Relaxed structures: Li2AuGa

Films of Li2AuGa with (110) faces were cut to different thicknesses. Each has the bulk's composition, and bare surfaces. The in-plane lattice was held at the bulk's, and all atoms relaxed.

The (110) surface of Li2AuGa (F-43m), 4.4 Å film, relaxed in r2SCAN:
8
Lattice="6.1719 0 0 0 4.3642 0 0 0 15.1821" pbc="T T F"
Li 5.868 2.182 6.084
Li 1.82 0 6.391
Ga 3.3 2.182 6.561
Au 4.442 0 7.057
Au 1.356 2.182 8.125
Ga 0.214 0 8.621
Li 4.906 2.182 8.791
Li 2.782 0 9.098

The (110) surface of Li2AuGa (F-43m), 6.5 Å film, relaxed in r2SCAN:
12
Lattice="6.1719 0 0 0 4.3642 0 0 0 17.3642" pbc="T T F"
Li 1.652 0 6.291
Li 6.08 2.182 6.448
Ga 3.13 2.182 6.541
Au 4.522 0 6.766
Ga 0.146 0 8.682
Li 2.921 0 8.682
Au 1.536 2.182 8.682
Li 4.747 2.182 8.682
Au 4.522 0 10.598
Ga 3.13 2.182 10.823
Li 6.08 2.182 10.916
Li 1.652 0 11.073

The (110) surface of Li2AuGa (F-43m), 10.9 Å film, relaxed in r2SCAN:
20
Lattice="6.1719 0 0 0 4.3642 0 0 0 21.7283" pbc="T T F"
Li 6.031 2.182 6.42
Li 1.679 0 6.51
Ga 3.173 2.182 6.524
Au 4.475 0 6.742
Ga 0.055 0 8.627
Au 1.546 2.182 8.616
Li 4.681 2.182 8.773
Li 3.043 0 8.866
Li 1.44 0 10.864
Au 4.721 0 10.864
Li 0.07 2.182 10.864
Ga 3.035 2.182 10.864
Li 3.043 0 12.862
Li 4.681 2.182 12.955
Ga 0.055 0 13.101
Au 1.546 2.182 13.112
Au 4.475 0 14.986
Li 1.679 0 15.218
Ga 3.173 2.182 15.204
Li 6.031 2.182 15.309
